Relaxed structures: Li2NbSbO6

The Li and Sb atoms of Li2NbSbO6 were arranged in different patterns on the sites that they share. All patterns used one cell of 20 atoms with 6 of these sites, and the atoms and the lattice relaxed.

Li2NbSbO6 (R3), R3 order with 46% unlike pairs, relaxed in LDA (VASP):
{"group": "R3", "cell": {"a": 5.185, "c": 13.907}, "sites": [["Li", "3a", 0, 0, 0.3654], ["Li", "3a", 0, 0, 0.6448], ["Nb", "3a", 0, 0, 0.8531], ["O", "9b", 0.0239, 0.7152, 0.7526], ["O", "9b", 0.0434, 0.3543, 0.9099], ["Sb", "3a", 0, 0, 0.1491]]}

Li2NbSbO6 (R3), R3 order with 100% unlike pairs, relaxed in LDA (VASP):
{"group": "R3", "cell": {"a": 5.079, "c": 13.604}, "sites": [["Li", "3a", 0, 0, 0.1296], ["Li", "3a", 0, 0, 0.636], ["Nb", "3a", 0, 0, 0.8488], ["O", "9b", 0.0406, 0.6941, 0.4229], ["O", "9b", 0.041, 0.3435, 0.923], ["Sb", "3a", 0, 0, 0.3479]]}

Li2NbSbO6 (R3), R3 order with 77% unlike pairs, relaxed in LDA (VASP):
{"group": "R3", "cell": {"a": 5.089, "c": 27.764}, "sites": [["Li", "3a", 0, 0, 0.0554], ["Li", "3a", 0, 0, 0.5758], ["Li", "3a", 0, 0, 0.6898], ["Li", "3a", 0, 0, 0.8183], ["Nb", "3a", 0, 0, 0.4291], ["Nb", "3a", 0, 0, 0.9204], ["O", "9b", 0.0044, 0.6766, 0.9569], ["O", "9b", 0.0067, 0.2906, 0.376], ["O", "9b", 0.0135, 0.6429, 0.7951], ["O", "9b", 0.0161, 0.3699, 0.5423], ["Sb", "3a", 0, 0, 0.1735], ["Sb", "3a", 0, 0, 0.3268]]}

Li2NbSbO6 (R3), R3 order with 54% unlike pairs, relaxed in LDA (VASP):
{"group": "R3", "cell": {"a": 5.171, "c": 14.444}, "sites": [["Li", "3a", 0, 0, 0.111], ["Li", "3a", 0, 0, 0.4033], ["Nb", "3a", 0, 0, 0.8522], ["O", "9b", 0.0053, 0.3623, 0.2451], ["O", "9b", 0.0493, 0.6675, 0.4145], ["Sb", "3a", 0, 0, 0.6547]]}
